Relaxed structures: Sb2SeTe2

Biaxial strain was applied to a sheet of Sb2SeTe2 in its plane. Positive strain is tensile. Only the atoms relaxed in the strained cells.

A sheet of Sb2SeTe2, +2% biaxial strain in its plane, relaxed in PBE (VASP):
5
Lattice="4.3139 0 0 -2.1569 3.7359 0 0 0 20.2449" pbc="T T F"
Se 0 2.491 6.558
Sb 2.157 1.245 7.967
Te 0 0 9.978
Sb 0 2.491 11.981
Te 2.157 1.245 13.702
